Relaxed structures: Cs2In2As2O

Films of Cs2In2As2O with (010) faces were cut to different thicknesses. Each has the bulk's composition, and bare surfaces. Indices refer to the conventional cell of the ordered crystal (C2/m). The in-plane lattice was held at the bulk's, and all atoms relaxed.

The (010) surface of Cs2In2As2O (C2/m), 4.3 Å film, relaxed in HSE06:
14
Lattice="11.4834 -0.1515 0 -1.2882 8.4995 0 0 0 15.1649" pbc="T T F"
Cs 9.497 1.914 5.54
Cs 0.698 6.434 5.54
O 0 0 6.376
In 1.418 1.193 7.255
In 8.777 7.155 7.255
As 3.904 0.459 7.381
As 6.291 7.889 7.381
As 1.194 3.715 7.784
As 9.002 4.633 7.784
In 3.68 2.981 7.91
In 6.515 5.367 7.91
O 5.098 4.174 8.789
Cs 7.084 2.109 9.624
Cs 3.111 6.239 9.624

The (010) surface of Cs2In2As2O (C2/m), 4.3 Å film, relaxed in PBEsol:
14
Lattice="11.3236 0.0001 0 -1.1611 8.2964 0 0 0 15.1649" pbc="T T F"
Cs 9.353 2.024 5.558
Cs 0.81 6.273 5.558
O 0 0 6.305
In 1.428 1.182 7.225
In 8.734 7.114 7.225
As 3.945 0.484 7.25
As 6.217 7.813 7.25
In 3.653 2.966 7.94
As 1.136 3.665 7.915
As 9.026 4.632 7.915
In 6.509 5.33 7.94
O 5.081 4.148 8.86
Cs 7.052 2.125 9.606
Cs 3.11 6.172 9.606

The (010) surface of Cs2In2As2O (C2/m), 4.3 Å film, relaxed in r2SCAN:
14
Lattice="11.4823 -0.0908 0 -1.244 8.4401 0 0 0 15.1649" pbc="T T F"
Cs 9.52 1.965 5.528
Cs 0.718 6.384 5.528
O 0 0 6.385
As 3.924 0.465 7.332
In 1.427 1.191 7.276
In 8.811 7.158 7.276
As 6.314 7.884 7.332
As 1.195 3.709 7.833
As 9.043 4.64 7.833
In 3.692 2.984 7.889
In 6.546 5.365 7.889
O 5.119 4.175 8.78
Cs 7.081 2.118 9.637
Cs 3.157 6.231 9.637

The (010) surface of Cs2In2As2O (C2/m), 6.5 Å film, relaxed in HSE06:
21
Lattice="11.4834 -0.1515 0 -1.2882 8.4995 0 0 0 17.3299" pbc="T T F"
As 3.038 0.672 6.278
Cs 10.742 1.845 6.318
Cs -0.547 6.503 6.318
As 7.157 7.676 6.278
In 3.408 3.103 6.836
In 6.787 5.245 6.836
O 5.098 4.174 6.851
O 0 0 8.665
In 1.887 0.912 8.665
Cs 6.447 1.681 8.665
As 1.591 3.792 8.665
As 8.604 4.556 8.665
Cs 3.748 6.667 8.665
In 8.308 7.436 8.665
In 3.408 3.103 10.494
O 5.098 4.174 10.479
In 6.787 5.245 10.494
Cs 10.742 1.845 11.011
Cs -0.547 6.503 11.011
As 3.038 0.672 11.052
As 7.157 7.676 11.052

The (010) surface of Cs2In2As2O (C2/m), 6.5 Å film, relaxed in PBEsol:
21
Lattice="11.3236 0.0001 0 -1.1611 8.2964 0 0 0 17.3299" pbc="T T F"
As 3.028 0.664 6.274
As 7.134 7.633 6.274
Cs 10.596 1.947 6.387
Cs -0.433 6.35 6.387
In 3.365 3.102 6.828
In 6.798 5.195 6.828
O 5.081 4.148 6.942
O 0 0 8.665
In 1.908 0.916 8.665
Cs 6.336 1.756 8.665
As 1.553 3.773 8.665
As 8.61 4.523 8.665
Cs 3.827 6.54 8.665
In 8.255 7.38 8.665
O 5.081 4.148 10.387
In 3.365 3.102 10.502
In 6.798 5.195 10.502
Cs 10.596 1.947 10.943
Cs -0.433 6.35 10.943
As 3.028 0.664 11.056
As 7.134 7.633 11.056

The (010) surface of Cs2In2As2O (C2/m), 6.5 Å film, relaxed in r2SCAN:
21
Lattice="11.4823 -0.0908 0 -1.244 8.4401 0 0 0 17.3299" pbc="T T F"
As 3.053 0.686 6.277
Cs 10.719 1.912 6.335
Cs -0.481 6.437 6.335
As 7.185 7.664 6.277
In 3.407 3.122 6.83
In 6.832 5.227 6.83
O 5.119 4.175 6.921
O 0 0 8.665
In 1.895 0.924 8.665
Cs 6.417 1.713 8.665
As 1.588 3.804 8.665
As 8.65 4.546 8.665
Cs 3.821 6.636 8.665
In 8.343 7.425 8.665
O 5.119 4.175 10.409
In 3.407 3.122 10.5
In 6.832 5.227 10.5
Cs 10.719 1.912 10.995
Cs -0.481 6.437 10.995
As 3.053 0.686 11.053
As 7.185 7.664 11.053

The (010) surface of Cs2In2As2O (C2/m), 8.7 Å film, relaxed in HSE06:
28
Lattice="11.4834 -0.1515 0 -1.2882 8.4995 0 0 0 19.4948" pbc="T T F"
As 3.111 0.6 6.336
Cs 10.756 1.844 6.342
Cs -0.561 6.504 6.342
As 7.084 7.748 6.336
In 3.421 3.053 6.842
O 5.098 4.174 6.828
In 6.774 5.295 6.842
Cs 6.384 1.752 8.433
Cs 3.812 6.596 8.433
O 0 0 8.551
In 1.86 0.906 8.682
As 1.647 3.708 8.68
As 8.548 4.641 8.68
In 8.335 7.442 8.682
As 3.451 0.466 10.815
In 3.237 3.268 10.813
In 6.958 5.08 10.813
As 6.745 7.882 10.815
O 5.098 4.174 10.944
Cs 10.197 2.271 11.061
Cs -0.002 6.077 11.061
O 0 0 12.667
In 1.676 1.121 12.653
In 8.519 7.227 12.653
Cs 5.825 2.179 13.153
As 1.987 3.574 13.159
As 8.208 4.774 13.159
Cs 4.37 6.169 13.153

The (010) surface of Cs2In2As2O (C2/m), 8.7 Å film, relaxed in PBEsol:
28
Lattice="11.3236 0.0001 0 -1.1611 8.2964 0 0 0 19.4948" pbc="T T F"
As 3.124 0.566 6.354
Cs 10.594 1.965 6.423
Cs -0.431 6.331 6.423
As 7.039 7.731 6.354
In 3.385 3.032 6.818
In 6.777 5.264 6.818
O 5.081 4.148 6.901
O 0 0 8.548
Cs 6.261 1.838 8.513
Cs 3.901 6.458 8.513
In 1.878 0.905 8.689
As 1.625 3.689 8.672
As 8.537 4.608 8.672
In 8.284 7.392 8.689
As 3.456 0.46 10.823
In 3.203 3.243 10.806
In 6.96 5.053 10.806
As 6.707 7.837 10.823
O 5.081 4.148 10.947
Cs 10.144 2.31 10.982
Cs 0.019 5.986 10.982
O 0 0 12.593
In 1.696 1.116 12.677
In 8.467 7.181 12.677
Cs 5.811 2.183 13.072
As 1.957 3.583 13.141
As 8.205 4.714 13.141
Cs 4.351 6.113 13.072

The (010) surface of Cs2In2As2O (C2/m), 8.7 Å film, relaxed in r2SCAN:
28
Lattice="11.4823 -0.0908 0 -1.244 8.4401 0 0 0 19.4948" pbc="T T F"
As 3.131 0.597 6.329
As 7.107 7.752 6.329
Cs 10.724 1.926 6.366
Cs -0.486 6.423 6.366
In 3.427 3.057 6.822
In 6.812 5.292 6.822
O 5.119 4.175 6.878
Cs 6.342 1.798 8.494
Cs 3.896 6.551 8.494
O 0 0 8.567
In 1.874 0.908 8.671
As 1.661 3.707 8.679
As 8.577 4.642 8.679
In 8.364 7.442 8.671
As 3.458 0.468 10.816
In 3.245 3.267 10.823
In 6.993 5.082 10.823
As 6.781 7.881 10.816
O 5.119 4.175 10.928
Cs 10.259 2.286 11.001
Cs -0.021 6.063 11.001
O 0 0 12.617
In 1.693 1.118 12.673
In 8.546 7.232 12.673
Cs 5.878 2.157 13.129
Cs 4.361 6.192 13.129
As 1.988 3.578 13.166
As 8.25 4.772 13.166
